Relaxed structures: Mn3Fe3Si2

The amount of Cr in Mn3Fe3Si2 was varied, by putting it in place of one Mn atom (next to 4 Fe and 4 Mn) in cells of 32 and 16 atoms. In each cell the atoms and the lattice relaxed.

Cr substituting for Mn (next to 4 Fe and 4 Mn) in Mn3Fe3Si2 (R3m), 8.33% Cr, spin-polarized, relaxed in PBE (doubtful):
{"group": "R3m", "cell": {"a": 7.913, "c": 19.412}, "sites": [["Cr", "3a", 0, 0, 0.2447], ["Fe", "3a", 0, 0, 0.3738], ["Fe", "3a", 0, 0, 0.6253], ["Fe", "3a", 0, 0, 0.7491], ["Fe", "9b", 0.1671, 0.3342, 0.7092], ["Fe", "9b", 0.1671, 0.3343, 0.0827], ["Fe", "9b", 0.1684, 0.3369, 0.9584], ["Mn", "3a", 0, 0, 0.1261], ["Mn", "3a", 0, 0, 0.8756], ["Mn", "9b", 0, 0.5, 0.125], ["Mn", "9b", 0.1669, 0.3338, "7/12"], ["Mn", "9b", 0.167, 0.334, 0.2091], ["Si", "3a", 0, 0, 0.5004], ["Si", "3a", 0, 0, 0.9996], ["Si", "9b", 0.0022, 0.5011, 0.5006], ["Si", "9b", 0.1673, 0.3345, 0.3334]]}

Cr substituting for Mn (next to 4 Fe and 4 Mn) in Mn3Fe3Si2 (R3m), 16.7% Cr, spin-polarized, relaxed in PBE (doubtful):
16
Lattice="-3.9536 0 0 1.9768 -3.4239 0 0 2.2826 12.9217" pbc="T T T"
Si 0 0 0.001
Fe -1.977 -1.141 0.824
Fe 0 -2.283 1.627
Mn 0 0 2.442
Si -1.977 -1.141 3.241
Mn 0 -2.283 4.077
Cr 0 0 4.757
Fe -1.977 -1.141 5.662
Si -1.977 1.141 6.468
Fe 0 0 7.235
Fe -1.977 -1.141 8.068
Mn -1.977 1.141 8.874
Si 0 0 9.695
Mn -1.977 -1.141 10.507
Mn -1.977 1.141 11.308
Fe 0 0 12.127
